Computed properties of ZrVRe (Imma)

This crystal was derived from HfVRe (Imma; itself made from HfW2 by substitution) by replacing Hf by Zr.

Method
The geometry is from PBEsol (VASP, 500 eV cutoff) under symmetry constraints. Values from the machine-learned potential PET-OMAD-S follow a separate relaxation.

Computing times, on virtual CPUs of a shared server
Method | k-points | One run
PBEsol (VASP) | 10×10×10 | 2.2 min on 4 CPUs
PET-OMAD-S | n/a | under 1 s on 1 CPU
One run is the wall time to compute the 6-atom cell from scratch, at fixed geometry with those k-points, plus any analysis of its bands, orbitals and charges, which differs between methods.

The density of states is a broadened average over interpolated bands, and can be 20% or more from the value at the Fermi level itself.

Structure
The crystal is orthorhombic, Imma (No. 74), with a = 5.198 Å, b = 5.202 Å, c = 7.329 Å. Its sites are V 4a (0, 0, 0); Zr 4e (0, 1/4, 0.624); Re 4c (1/4, 1/4, 1/4).

Properties
Property | Method and value
Formation energy (eV/atom) | PBEsol gives −0.369, PET-OMAD-S gives −0.311
Volume per atom (Å³) | PBEsol gives 16.51, PET-OMAD-S gives 16.56
Bulk modulus (GPa) | PET-OMAD-S gives 180
Density of states within 0.4 eV of E_F (states/eV per atom) | PBEsol gives 0.67

It has no band gap in PBEsol.

Stability
At 0 K, PET-OMAD-S finds no imaginary vibration in a supercell of 48 atoms.